Relaxed structures: KIF2

Biaxial strain was applied to KIF2 in the (10-10) plane. Positive strain is tensile. Indices refer to the conventional cell of the ordered crystal (P63/mmc). The atoms and the rest of the lattice relaxed, so that the only stress is the imposed one.

KIF2 (P63/mmc), relaxed in PBEsol (VASP):
{"group": "P6_3/mmc", "cell": {"a": 4.352, "c": 12.471}, "sites": [["F", "4f", "1/3", "2/3", 0.0805], ["I", "2c", "1/3", "2/3", 0.25], ["K", "2a", 0, 0, 0]]}

KIF2 (P63/mmc), relaxed in r2SCAN (our DFT code):
{"group": "P6_3/mmc", "cell": {"a": 4.424, "c": 12.178}, "sites": [["F", "4f", "1/3", "2/3", 0.0764], ["I", "2c", "1/3", "2/3", 0.25], ["K", "2a", 0, 0, 0]]}

KIF2 (P63/mmc), relaxed in LDA+SOC (our DFT code):
{"group": "P6_3/mmc", "cell": {"a": 4.201, "c": 12.228}, "sites": [["F", "4f", "1/3", "2/3", 0.0777], ["I", "2c", "1/3", "2/3", 0.25], ["K", "2a", 0, 0, 0]]}

KIF2 (P63/mmc), relaxed in HSEsol (our DFT code):
{"group": "P6_3/mmc", "cell": {"a": 4.341, "c": 12.422}, "sites": [["F", "4f", "1/3", "2/3", 0.0819], ["I", "2c", "1/3", "2/3", 0.25], ["K", "2a", 0, 0, 0]]}

KIF2 (P63/mmc), relaxed in WC (SIESTA):
{"group": "P6_3/mmc", "cell": {"a": 4.331, "c": 12.677}, "sites": [["F", "4f", "1/3", "2/3", 0.081], ["I", "2c", "1/3", "2/3", 0.25], ["K", "2a", 0, 0, 0]]}

KIF2 (P63/mmc), -3% biaxial strain in the (10-10) plane, relaxed in HSE06 (our DFT code):
{"group": "Cmcm", "cell": {"a": 4.291, "b": 7.885, "c": 12.236}, "sites": [["F", "8f", 0, 0.3298, 0.5789], ["I", "4c", 0, 0.3293, 0.75], ["K", "4a", 0, 0, 0]]}

KIF2 (P63/mmc), -3% biaxial strain in the (10-10) plane, relaxed in PBEsol (VASP):
{"group": "Cmcm", "cell": {"a": 4.221, "b": 7.773, "c": 12.096}, "sites": [["F", "8f", 0, 0.3284, 0.5759], ["I", "4c", 0, 0.328, 0.75], ["K", "4a", 0, 0, 0]]}

KIF2 (P63/mmc), -3% biaxial strain in the (10-10) plane, relaxed in r2SCAN (our DFT code):
{"group": "Cmcm", "cell": {"a": 4.291, "b": 7.885, "c": 11.816}, "sites": [["F", "8f", 0, 0.329, 0.5718], ["I", "4c", 0, 0.3284, 0.75], ["K", "4a", 0, 0, 0]]}

KIF2 (P63/mmc), -3% biaxial strain in the (10-10) plane, relaxed in LDA+SOC (our DFT code):
{"group": "Cmcm", "cell": {"a": 4.075, "b": 7.524, "c": 11.862}, "sites": [["F", "8f", 0, 0.3271, 0.5731], ["I", "4c", 0, 0.3267, 0.75], ["K", "4a", 0, 0, 0]]}

KIF2 (P63/mmc), -3% biaxial strain in the (10-10) plane, relaxed in HSEsol (our DFT code):
{"group": "Cmcm", "cell": {"a": 4.211, "b": 7.742, "c": 12.051}, "sites": [["F", "8f", 0, 0.3289, 0.5774], ["I", "4c", 0, 0.3285, 0.75], ["K", "4a", 0, 0, 0]]}

KIF2 (P63/mmc), -3% biaxial strain in the (10-10) plane, relaxed in WC (SIESTA):
{"group": "Cmcm", "cell": {"a": 4.2, "b": 7.72, "c": 12.301}, "sites": [["F", "8f", 0, 0.3282, 0.5765], ["I", "4c", 0, 0.3278, 0.75], ["K", "4a", 0, 0, 0]]}

KIF2 (P63/mmc), -1.5% biaxial strain in the (10-10) plane, relaxed in HSE06 (our DFT code):
{"group": "Cmcm", "cell": {"a": 4.358, "b": 7.771, "c": 12.425}, "sites": [["F", "8f", 0, 0.3316, 0.5811], ["I", "4c", 0, 0.3314, 0.75], ["K", "4a", 0, 0, 0]]}

KIF2 (P63/mmc), -1.5% biaxial strain in the (10-10) plane, relaxed in PBEsol (VASP):
{"group": "Cmcm", "cell": {"a": 4.287, "b": 7.653, "c": 12.283}, "sites": [["F", "8f", 0, 0.3308, 0.5782], ["I", "4c", 0, 0.3306, 0.75], ["K", "4a", 0, 0, 0]]}

KIF2 (P63/mmc), -1.5% biaxial strain in the (10-10) plane, relaxed in r2SCAN (our DFT code):
{"group": "Cmcm", "cell": {"a": 4.357, "b": 7.771, "c": 11.999}, "sites": [["F", "8f", 0, 0.3311, 0.5741], ["I", "4c", 0, 0.3308, 0.75], ["K", "4a", 0, 0, 0]]}

KIF2 (P63/mmc), -1.5% biaxial strain in the (10-10) plane, relaxed in LDA+SOC (our DFT code):
{"group": "Cmcm", "cell": {"a": 4.138, "b": 7.4, "c": 12.045}, "sites": [["F", "8f", 0, 0.3302, 0.5754], ["I", "4c", 0, 0.3301, 0.75], ["K", "4a", 0, 0, 0]]}

KIF2 (P63/mmc), -1.5% biaxial strain in the (10-10) plane, relaxed in HSEsol (our DFT code):
{"group": "Cmcm", "cell": {"a": 4.276, "b": 7.628, "c": 12.237}, "sites": [["F", "8f", 0, 0.3311, 0.5797], ["I", "4c", 0, 0.3309, 0.75], ["K", "4a", 0, 0, 0]]}

KIF2 (P63/mmc), -1.5% biaxial strain in the (10-10) plane, relaxed in WC (SIESTA):
{"group": "Cmcm", "cell": {"a": 4.265, "b": 7.61, "c": 12.491}, "sites": [["F", "8f", 0, 0.331, 0.5788], ["I", "4c", 0, 0.3308, 0.75], ["K", "4a", 0, 0, 0]]}

KIF2 (P63/mmc), +1.5% biaxial strain in the (10-10) plane, relaxed in HSE06 (our DFT code):
{"group": "Cmcm", "cell": {"a": 4.491, "b": 7.558, "c": 12.803}, "sites": [["F", "8f", 0, 0.3349, 0.5855], ["I", "4c", 0, 0.3351, 0.75], ["K", "4a", 0, 0, 0]]}

KIF2 (P63/mmc), +1.5% biaxial strain in the (10-10) plane, relaxed in PBEsol (VASP):
{"group": "Cmcm", "cell": {"a": 4.417, "b": 7.428, "c": 12.657}, "sites": [["F", "8f", 0, 0.3357, 0.5826], ["I", "4c", 0, 0.3359, 0.75], ["K", "4a", 0, 0, 0]]}

KIF2 (P63/mmc), +1.5% biaxial strain in the (10-10) plane, relaxed in r2SCAN (our DFT code):
{"group": "Cmcm", "cell": {"a": 4.49, "b": 7.555, "c": 12.364}, "sites": [["F", "8f", 0, 0.3355, 0.5787], ["I", "4c", 0, 0.3357, 0.75], ["K", "4a", 0, 0, 0]]}

KIF2 (P63/mmc), +1.5% biaxial strain in the (10-10) plane, relaxed in LDA+SOC (our DFT code):
{"group": "Cmcm", "cell": {"a": 4.264, "b": 7.157, "c": 12.412}, "sites": [["F", "8f", 0, 0.3367, 0.5798], ["I", "4c", 0, 0.3368, 0.75], ["K", "4a", 0, 0, 0]]}

KIF2 (P63/mmc), +1.5% biaxial strain in the (10-10) plane, relaxed in HSEsol (our DFT code):
{"group": "Cmcm", "cell": {"a": 4.406, "b": 7.415, "c": 12.61}, "sites": [["F", "8f", 0, 0.3353, 0.5841], ["I", "4c", 0, 0.3355, 0.75], ["K", "4a", 0, 0, 0]]}

KIF2 (P63/mmc), +1.5% biaxial strain in the (10-10) plane, relaxed in WC (SIESTA):
{"group": "Cmcm", "cell": {"a": 4.395, "b": 7.394, "c": 12.871}, "sites": [["F", "8f", 0, 0.3358, 0.5831], ["I", "4c", 0, 0.3359, 0.75], ["K", "4a", 0, 0, 0]]}

KIF2 (P63/mmc), +3% biaxial strain in the (10-10) plane, relaxed in HSE06 (our DFT code):
{"group": "Cmcm", "cell": {"a": 4.557, "b": 7.463, "c": 12.992}, "sites": [["F", "8f", 0, 0.3362, 0.5876], ["I", "4c", 0, 0.3366, 0.75], ["K", "4a", 0, 0, 0]]}

KIF2 (P63/mmc), +3% biaxial strain in the (10-10) plane, relaxed in PBEsol (VASP):
{"group": "Cmcm", "cell": {"a": 4.483, "b": 7.323, "c": 12.844}, "sites": [["F", "8f", 0, 0.3381, 0.5848], ["I", "4c", 0, 0.3383, 0.75], ["K", "4a", 0, 0, 0]]}

KIF2 (P63/mmc), +3% biaxial strain in the (10-10) plane, relaxed in r2SCAN (our DFT code):
{"group": "Cmcm", "cell": {"a": 4.556, "b": 7.452, "c": 12.547}, "sites": [["F", "8f", 0, 0.3376, 0.5809], ["I", "4c", 0, 0.338, 0.75], ["K", "4a", 0, 0, 0]]}

KIF2 (P63/mmc), +3% biaxial strain in the (10-10) plane, relaxed in LDA+SOC (our DFT code):
{"group": "Cmcm", "cell": {"a": 4.327, "b": 7.04, "c": 12.595}, "sites": [["F", "8f", 0, 0.3403, 0.5819], ["I", "4c", 0, 0.3405, 0.75], ["K", "4a", 0, 0, 0]]}

KIF2 (P63/mmc), +3% biaxial strain in the (10-10) plane, relaxed in HSEsol (our DFT code):
{"group": "Cmcm", "cell": {"a": 4.472, "b": 7.317, "c": 12.796}, "sites": [["F", "8f", 0, 0.3371, 0.5862], ["I", "4c", 0, 0.3375, 0.75], ["K", "4a", 0, 0, 0]]}

KIF2 (P63/mmc), +3% biaxial strain in the (10-10) plane, relaxed in WC (SIESTA):
{"group": "Cmcm", "cell": {"a": 4.46, "b": 7.291, "c": 13.062}, "sites": [["F", "8f", 0, 0.338, 0.5852], ["I", "4c", 0, 0.3382, 0.75], ["K", "4a", 0, 0, 0]]}

KIF2 (P63/mmc), +3% biaxial strain in the (10-10) plane, other dimensions held, relaxed in HSE06 (our DFT code):
{"group": "Cmcm", "cell": {"a": 4.557, "b": 7.663, "c": 12.992}, "sites": [["F", "8f", 0, 0.3341, 0.5875], ["I", "4c", 0, 0.3343, 0.75], ["K", "4a", 0, 0, 0]]}

KIF2 (P63/mmc), +3% biaxial strain in the (10-10) plane, other dimensions held, relaxed in PBEsol (VASP):
{"group": "Cmcm", "cell": {"a": 4.483, "b": 7.538, "c": 12.844}, "sites": [["F", "8f", 0, 0.335, 0.5847], ["I", "4c", 0, 0.3351, 0.75], ["K", "4a", 0, 0, 0]]}

KIF2 (P63/mmc), +3% biaxial strain in the (10-10) plane, other dimensions held, relaxed in r2SCAN (our DFT code):
{"group": "Cmcm", "cell": {"a": 4.556, "b": 7.662, "c": 12.547}, "sites": [["F", "8f", 0, 0.335, 0.5808], ["I", "4c", 0, 0.3352, 0.75], ["K", "4a", 0, 0, 0]]}

KIF2 (P63/mmc), +3% biaxial strain in the (10-10) plane, other dimensions held, relaxed in LDA+SOC (our DFT code):
{"group": "Cmcm", "cell": {"a": 4.327, "b": 7.277, "c": 12.595}, "sites": [["F", "8f", 0, 0.336, 0.5818], ["I", "4c", 0, 0.3361, 0.75], ["K", "4a", 0, 0, 0]]}

KIF2 (P63/mmc), +3% biaxial strain in the (10-10) plane, other dimensions held, relaxed in HSEsol (our DFT code):
{"group": "Cmcm", "cell": {"a": 4.472, "b": 7.519, "c": 12.796}, "sites": [["F", "8f", 0, 0.3345, 0.5862], ["I", "4c", 0, 0.3347, 0.75], ["K", "4a", 0, 0, 0]]}

KIF2 (P63/mmc), +3% biaxial strain in the (10-10) plane, other dimensions held, relaxed in WC (SIESTA):
{"group": "Cmcm", "cell": {"a": 4.46, "b": 7.5, "c": 13.062}, "sites": [["F", "8f", 0, 0.335, 0.5851], ["I", "4c", 0, 0.3352, 0.75], ["K", "4a", 0, 0, 0]]}
